Relaxed structures: Sc2Te3

Films of Sc2Te3 with (010) faces were cut to different thicknesses. Each has the bulk's composition, and bare surfaces. The in-plane lattice was held at the bulk's, and all atoms relaxed.

The (010) surface of Sc2Te3 (C2/m), 6.1 Å film, relaxed in HSE06:
10
Lattice="7.1993 -0.004 0 -2.3875 6.7416 0 0 0 17.0872" pbc="T T F"
Te 4.945 1.581 6.442
Te -0.133 5.156 6.442
Sc 0 0 6.808
Sc 3.6 -0.002 8.544
Te 1.294 1.819 8.544
Sc -1.194 3.371 8.544
Te 3.517 4.919 8.544
Sc 0 0 10.28
Te 4.945 1.581 10.646
Te -0.133 5.156 10.646

The (010) surface of Sc2Te3 (C2/m), 6.1 Å film, relaxed in PBEsol:
10
Lattice="7.0803 -0.0001 0 -2.3444 6.6222 0 0 0 17.0872" pbc="T T F"
Te 4.839 1.573 6.445
Te -0.103 5.049 6.445
Sc 0 0 6.818
Sc 3.54 0 8.544
Te 1.293 1.814 8.544
Sc -1.172 3.311 8.544
Te 3.443 4.808 8.544
Sc 0 0 10.269
Te 4.839 1.573 10.642
Te -0.103 5.049 10.642

The (010) surface of Sc2Te3 (C2/m), 6.1 Å film, relaxed in r2SCAN:
10
Lattice="7.2136 -0.004 0 -2.3922 6.7631 0 0 0 17.0872" pbc="T T F"
Te 4.954 1.587 6.436
Te -0.132 5.172 6.436
Sc 0 0 6.796
Sc 3.607 -0.002 8.544
Te 1.291 1.815 8.544
Sc -1.196 3.382 8.544
Te 3.53 4.944 8.544
Sc 0 0 10.291
Te 4.954 1.587 10.651
Te -0.132 5.172 10.651

The (010) surface of Sc2Te3 (C2/m), 12.2 Å film, relaxed in HSE06:
20
Lattice="7.1993 -0.004 0 -2.3875 6.7416 0 0 0 23.1689" pbc="T T F"
Te 4.958 1.567 6.332
Te -0.146 5.17 6.332
Sc 0 0 6.884
Sc 3.6 -0.002 8.354
Sc -1.194 3.371 8.379
Te 1.271 1.758 8.61
Te 3.541 4.98 8.61
Te 4.829 1.677 10.481
Te -0.017 5.061 10.481
Sc 0 0 10.654
Sc -1.194 3.371 12.515
Te 1.176 1.69 12.688
Te 3.635 5.048 12.688
Te 4.734 1.609 14.559
Te 0.077 5.128 14.559
Sc 0 0 14.79
Sc 2.406 3.369 14.815
Sc -1.194 3.371 16.285
Te 1.047 1.799 16.837
Te 3.764 4.938 16.837

The (010) surface of Sc2Te3 (C2/m), 12.2 Å film, relaxed in PBEsol:
20
Lattice="7.0803 -0.0001 0 -2.3444 6.6222 0 0 0 23.1689" pbc="T T F"
Te 4.859 1.565 6.391
Te -0.123 5.057 6.391
Sc 0 0 6.942
Sc 3.54 0 8.404
Sc -1.172 3.311 8.442
Te 1.268 1.761 8.653
Te 3.468 4.861 8.653
Te 4.701 1.649 10.532
Te 0.035 4.973 10.532
Sc 0 0 10.668
Sc -1.172 3.311 12.501
Te 1.207 1.662 12.637
Te 3.529 4.96 12.637
Te 4.64 1.55 14.516
Te 0.096 5.073 14.516
Sc 0 0 14.727
Sc 2.368 3.311 14.765
Sc -1.172 3.311 16.227
Te 1.049 1.746 16.778
Te 3.687 4.876 16.778

The (010) surface of Sc2Te3 (C2/m), 12.2 Å film, relaxed in r2SCAN:
20
Lattice="7.2136 -0.004 0 -2.3922 6.7631 0 0 0 23.1689" pbc="T T F"
Te 4.966 1.574 6.322
Te -0.144 5.185 6.322
Sc 0 0 6.861
Sc 3.607 -0.002 8.347
Sc -1.196 3.382 8.37
Te 1.268 1.758 8.593
Te 3.553 5.002 8.593
Te 4.836 1.683 10.483
Te -0.014 5.076 10.483
Sc 0 0 10.658
Sc -1.196 3.382 12.511
Te 1.182 1.694 12.686
Te 3.64 5.065 12.686
Te 4.749 1.62 14.575
Te 0.072 5.139 14.575
Sc 0 0 14.799
Sc 2.411 3.38 14.822
Sc -1.196 3.382 16.308
Te 1.052 1.804 16.847
Te 3.77 4.955 16.847

The (010) surface of Sc2Te3 (C2/m), 18.2 Å film, relaxed in HSE06:
30
Lattice="7.1993 -0.004 0 -2.3875 6.7416 0 0 0 29.2507" pbc="T T F"
Te 4.954 1.567 6.283
Te -0.142 5.17 6.283
Sc 0 0 6.81
Sc 3.6 -0.002 8.316
Sc -1.194 3.371 8.333
Te 1.273 1.762 8.536
Te 3.538 4.975 8.536
Te 4.84 1.681 10.438
Te -0.028 5.056 10.438
Sc 0 0 10.548
Te 1.196 1.692 12.583
Sc -1.194 3.371 12.555
Te 3.616 5.046 12.583
Sc 0 0 14.625
Te 4.788 1.704 14.625
Sc 2.406 3.369 14.625
Te 0.024 5.034 14.625
Te 1.196 1.692 16.667
Sc -1.194 3.371 16.696
Te 3.616 5.046 16.667
Sc 0 0 18.703
Te 4.84 1.681 18.812
Te -0.028 5.056 18.812
Te 1.273 1.762 20.715
Te 3.538 4.975 20.715
Sc 3.6 -0.002 20.935
Sc -1.194 3.371 20.917
Sc 0 0 22.44
Te 4.954 1.567 22.967
Te -0.142 5.17 22.967

The (010) surface of Sc2Te3 (C2/m), 18.2 Å film, relaxed in PBEsol:
30
Lattice="7.0803 -0.0001 0 -2.3444 6.6222 0 0 0 29.2507" pbc="T T F"
Te 4.855 1.563 6.388
Te -0.119 5.059 6.388
Sc 0 0 6.918
Sc 3.54 0 8.413
Sc -1.172 3.311 8.444
Te 1.271 1.767 8.63
Te 3.465 4.855 8.63
Te 4.712 1.655 10.536
Te 0.023 4.967 10.536
Sc 0 0 10.61
Te 1.219 1.659 12.586
Sc -1.172 3.311 12.586
Te 3.517 4.963 12.586
Sc 0 0 14.625
Te 4.693 1.633 14.625
Sc 2.368 3.311 14.625
Te 0.043 4.989 14.625
Te 1.219 1.659 16.664
Sc -1.172 3.311 16.664
Te 3.517 4.963 16.664
Sc 0 0 18.641
Te 4.712 1.655 18.715
Te 0.023 4.967 18.715
Te 1.271 1.767 20.621
Te 3.465 4.855 20.621
Sc 3.54 0 20.838
Sc -1.172 3.311 20.807
Sc 0 0 22.332
Te 4.855 1.563 22.863
Te -0.119 5.059 22.863

The (010) surface of Sc2Te3 (C2/m), 18.2 Å film, relaxed in r2SCAN:
30
Lattice="7.2136 -0.004 0 -2.3922 6.7631 0 0 0 29.2507" pbc="T T F"
Te 4.963 1.574 6.262
Te -0.141 5.186 6.262
Sc 0 0 6.779
Sc 3.607 -0.002 8.298
Sc -1.196 3.382 8.315
Te 1.27 1.762 8.513
Te 3.551 4.997 8.513
Te 4.846 1.687 10.429
Te -0.025 5.072 10.429
Sc 0 0 10.543
Sc -1.196 3.382 12.541
Te 1.2 1.696 12.577
Te 3.621 5.063 12.577
Sc 0 0 14.625
Te 4.802 1.712 14.625
Sc 2.411 3.38 14.625
Te 0.02 5.047 14.625
Te 1.2 1.696 16.674
Sc -1.196 3.382 16.71
Te 3.621 5.063 16.674
Sc 0 0 18.708
Te 4.846 1.687 18.822
Te -0.025 5.072 18.822
Te 1.27 1.762 20.738
Te 3.551 4.997 20.738
Sc -1.196 3.382 20.936
Sc 3.607 -0.002 20.953
Sc 0 0 22.472
Te 4.963 1.574 22.989
Te -0.141 5.186 22.989
